Relaxed structures: MoTe4Br

In MoTe4Br, one Te atom in 16 (site 3 of 4) was replaced by Cl or Bi. All runs used one cell of 24 atoms, in which the atoms and the lattice relaxed.

Cl substituting for Te (site 3 of 4) in MoTe4Br (P-1), 1 in 16, spin-polarized, relaxed in PBE+D3(BJ) (GPAW):
24
Lattice="3.2443 -4.1523 -6.902 -4.9293 3.3501 -6.777 5.163 7.5489 0.2227" pbc="T T T"
Te 3.507 5.155 -11.831
Br 1.7 2.359 -10.771
Br -1.527 0.35 -9.659
Te 5.106 3.086 -8.884
Te -1.563 3.381 -8.934
Te 1.867 5.058 -8.352
Te 1.751 1.44 -7.917
Te 0.242 8.974 -7.733
Te -1.581 5.504 -7.26
Cl 5.07 5.334 -6.949
Mo -3.491 3.438 -6.811
Mo 0.301 3.433 -6.763
Mo 3.287 3.383 -6.729
Mo 6.852 3.377 -6.667
Te -1.6 1.358 -6.319
Te 5.061 1.249 -6.23
Te 3.145 -2.162 -5.732
Te 1.81 5.366 -5.567
Te 1.741 1.767 -5.132
Te -1.627 3.49 -4.652
Te 5.028 3.324 -4.481
Br 5.059 6.407 -3.715
Br 1.768 4.238 -2.754
Te -0.173 1.654 -1.634

Bi substituting for Te (site 3 of 4) in MoTe4Br (P-1), 1 in 16, spin-polarized, relaxed in PBE+D3(BJ) (GPAW):
24
Lattice="3.3118 -4.271 -6.7717 -5.1008 3.3059 -6.5986 5.3064 7.615 0.3265" pbc="T T T"
Te 3.535 4.963 -11.415
Br 1.608 2.149 -10.541
Br -1.562 0.053 -9.329
Te -1.63 3.213 -8.696
Te 5.241 3.453 -8.564
Te 1.687 4.948 -8.171
Te 1.768 1.34 -7.714
Te 0.225 8.913 -7.434
Te -1.667 5.34 -7.038
Bi 5.152 5.639 -6.805
Mo -3.587 3.277 -6.595
Mo 0.237 3.278 -6.533
Mo 3.205 3.349 -6.549
Mo 7.175 3.305 -6.44
Te -1.692 1.223 -6.082
Te 5.161 1.316 -6.062
Te 3.336 -2.336 -5.591
Te 1.695 5.263 -5.338
Te 1.782 1.686 -4.913
Te 5.146 3.523 -4.469
Te -1.711 3.358 -4.432
Br 5.227 6.536 -3.62
Br 1.877 4.401 -2.583
Te 0.003 1.61 -1.611
